Relaxed structures: Pb2HgO2Cl2

Biaxial strain was applied to Pb2HgO2Cl2 in the (010) plane. Positive strain is tensile. The atoms and the rest of the lattice relaxed, so that the only stress is the imposed one.

Pb2HgO2Cl2 (C2/m), relaxed in LDA (SIESTA):
{"group": "C2/m", "cell": {"a": 11.679, "b": 3.875, "c": 7.508, "beta": 122.14}, "sites": [["Cl", "4i", 0.0678, 0.5, 0.332], ["Hg", "2a", 0, 0, 0], ["O", "4i", 0.1958, 0, 0.0721], ["Pb", "4i", 0.1808, 0, 0.744]]}

Pb2HgO2Cl2 (C2/m), -1.2% biaxial strain in the (010) plane, relaxed in r2SCAN+rVV10 (VASP) (doubtful: two programs disagree under rev-vdW-DF2):
{"group": "C2/m", "cell": {"a": 11.652, "b": 3.961, "c": 7.734, "beta": 123.1}, "sites": [["Cl", "4i", 0.072, 0.5, 0.3389], ["Hg", "2a", 0, 0, 0], ["O", "4i", 0.1968, 0, 0.0699], ["Pb", "4i", 0.1798, 0, 0.7498]]}

Pb2HgO2Cl2 (C2/m), -1.2% biaxial strain in the (010) plane, relaxed in rev-vdW-DF2 (VASP) (doubtful: two programs disagree under rev-vdW-DF2):
{"group": "C2/m", "cell": {"a": 11.714, "b": 3.988, "c": 7.735, "beta": 122.79}, "sites": [["Cl", "4i", 0.0718, 0.5, 0.3411], ["Hg", "2a", 0, 0, 0], ["O", "4i", 0.1966, 0, 0.0707], ["Pb", "4i", 0.1809, 0, 0.7482]]}

Pb2HgO2Cl2 (C2/m), -1.2% biaxial strain in the (010) plane, relaxed in LDA (SIESTA):
{"group": "C2/m", "cell": {"a": 11.539, "b": 3.929, "c": 7.418, "beta": 122.14}, "sites": [["Cl", "4i", 0.0706, 0.5, 0.3327], ["Hg", "2a", 0, 0, 0], ["O", "4i", 0.1984, 0, 0.0757], ["Pb", "4i", 0.1807, 0, 0.7418]]}

Pb2HgO2Cl2 (C2/m), +1.2% biaxial strain in the (010) plane, relaxed in r2SCAN+rVV10 (VASP) (doubtful: two programs disagree under rev-vdW-DF2):
{"group": "C2/m", "cell": {"a": 11.935, "b": 3.866, "c": 7.922, "beta": 123.1}, "sites": [["Cl", "4i", 0.0648, 0.5, 0.3359], ["Hg", "2a", 0, 0, 0], ["O", "4i", 0.1918, 0, 0.0633], ["Pb", "4i", 0.1795, 0, 0.7546]]}

Pb2HgO2Cl2 (C2/m), +1.2% biaxial strain in the (010) plane, relaxed in rev-vdW-DF2 (VASP) (doubtful: two programs disagree under rev-vdW-DF2):
{"group": "C2/m", "cell": {"a": 11.999, "b": 3.893, "c": 7.923, "beta": 122.79}, "sites": [["Cl", "4i", 0.0642, 0.5, 0.3383], ["Hg", "2a", 0, 0, 0], ["O", "4i", 0.1917, 0, 0.0645], ["Pb", "4i", 0.1801, 0, 0.753]]}

Pb2HgO2Cl2 (C2/m), +1.2% biaxial strain in the (010) plane, relaxed in LDA (SIESTA):
{"group": "C2/m", "cell": {"a": 11.82, "b": 3.825, "c": 7.598, "beta": 122.14}, "sites": [["Cl", "4i", 0.064, 0.5, 0.3305], ["Hg", "2a", 0, 0, 0], ["O", "4i", 0.1933, 0, 0.0688], ["Pb", "4i", 0.1807, 0, 0.7463]]}

Pb2HgO2Cl2 (C2/m), +2.4% biaxial strain in the (010) plane, relaxed in r2SCAN+rVV10 (VASP) (doubtful: two programs disagree under rev-vdW-DF2):
{"group": "C2/m", "cell": {"a": 12.076, "b": 3.827, "c": 8.016, "beta": 123.1}, "sites": [["Cl", "4i", 0.0604, 0.5, 0.3336], ["Hg", "2a", 0, 0, 0], ["O", "4i", 0.1895, 0, 0.0604], ["Pb", "4i", 0.1793, 0, 0.7572]]}

Pb2HgO2Cl2 (C2/m), +2.4% biaxial strain in the (010) plane, relaxed in rev-vdW-DF2 (VASP) (doubtful: two programs disagree under rev-vdW-DF2):
{"group": "C2/m", "cell": {"a": 12.141, "b": 3.854, "c": 8.017, "beta": 122.79}, "sites": [["Cl", "4i", 0.0594, 0.5, 0.3358], ["Hg", "2a", 0, 0, 0], ["O", "4i", 0.1895, 0, 0.0618], ["Pb", "4i", 0.1796, 0, 0.7558]]}

Pb2HgO2Cl2 (C2/m), +2.4% biaxial strain in the (010) plane, relaxed in LDA (SIESTA):
{"group": "C2/m", "cell": {"a": 11.96, "b": 3.78, "c": 7.689, "beta": 122.14}, "sites": [["Cl", "4i", 0.0594, 0.5, 0.3282], ["Hg", "2a", 0, 0, 0], ["O", "4i", 0.1911, 0, 0.0658], ["Pb", "4i", 0.1805, 0, 0.7489]]}

Pb2HgO2Cl2 (C2/m), +2.4% biaxial strain in the (010) plane, other dimensions held, relaxed in r2SCAN+rVV10 (VASP) (doubtful: two programs disagree under rev-vdW-DF2):
{"group": "C2/m", "cell": {"a": 12.076, "b": 3.911, "c": 8.016, "beta": 123.1}, "sites": [["Cl", "4i", 0.056, 0.5, 0.329], ["Hg", "2a", 0, 0, 0], ["O", "4i", 0.1901, 0, 0.0611], ["Pb", "4i", 0.1807, 0, 0.76]]}

Pb2HgO2Cl2 (C2/m), +2.4% biaxial strain in the (010) plane, other dimensions held, relaxed in rev-vdW-DF2 (VASP) (doubtful: two programs disagree under rev-vdW-DF2):
{"group": "C2/m", "cell": {"a": 12.141, "b": 3.938, "c": 8.017, "beta": 122.79}, "sites": [["Cl", "4i", 0.0553, 0.5, 0.3311], ["Hg", "2a", 0, 0, 0], ["O", "4i", 0.1903, 0, 0.0629], ["Pb", "4i", 0.1809, 0, 0.7586]]}

Pb2HgO2Cl2 (C2/m), +2.4% biaxial strain in the (010) plane, other dimensions held, relaxed in LDA (SIESTA):
{"group": "C2/m", "cell": {"a": 11.96, "b": 3.875, "c": 7.689, "beta": 122.14}, "sites": [["Cl", "4i", 0.0547, 0.5, 0.3225], ["Hg", "2a", 0, 0, 0], ["O", "4i", 0.1922, 0, 0.0675], ["Pb", "4i", 0.1822, 0, 0.7521]]}
